Crystal record: Li3Ca2Ni (P63/mmc)

The starting structure is that of Eu2IrGa3 (P63/mmc), with Ir replaced by Ni, Ga replaced by Li, and Eu replaced by Ca.

VASP relaxed the atoms and the lattice in PBE, with PBE PAW potentials (Li_sv, Ca_pv, Ni_pv), a 520 eV cutoff, Gaussian smearing of 0.1 eV and 6×6×3 k-points along the computed cell's own vectors. The spins are collinear and spin–orbit coupling is left out, so no moment has an orbital part. An atom's moment is the part within a sphere round it, so the atoms' moments needn't add up to the cell's.

Computing times, on virtual CPUs of a shared Intel Xeon server
Method | k-points | Work | Runs | Total CPU time
PBE (VASP) | 6×6×3 | 1 cell of 12 atoms, relaxed | 7 | 7 h
A total includes any relaxation, mostly from another method's geometry, and further runs for band edges, spin states, other properties or references, whose cells and meshes can differ.

The PBE formation energy is against the pure elements, each relaxed by the same method, and has no fitted corrections. In a test on known compounds, such values lay typically 0.05 eV per atom from measured enthalpies, and over 0.18 in one case of ten.

Net spin moment of the 12-atom cell: PBE gives 0.00 μB
Formation energy: PBE gives 0.024 eV/atom
Volume: PBE gives 21.85 Å³ per atom

In PBE the state given has no atom with a moment of 0.1 μB or more, and no gap or one of under 0.1 eV. Its spins started with sizes of 1.5 μB on Ni. The crystal was first relaxed from a start with parallel spins, and two other patterns of signs were then tried at that geometry. Both ended with much the same moments as the first. An order that wasn't tried may lie lower. The relaxation kept the symmetry of the atoms and their starting spins. Any distortions of under 0.02 Å were then averaged out.

As the formation energy is positive, the crystal is unstable against its elements in this method.

The crystal is hexagonal, P63/mmc (No. 194), with a = 5.589 Å, c = 9.693 Å. These and the sites are of the conventional cell, and the computed one has 12 atoms.

Element | Site | Position | Spin moment in PBE (μB)
Li | 6h | 0.3144, 0.1572, 1/4 | 0.00
Ca | 4f | 1/3, 2/3, 0.0546 | 0.00
Ni | 2a | 0, 0, 0 | 0.00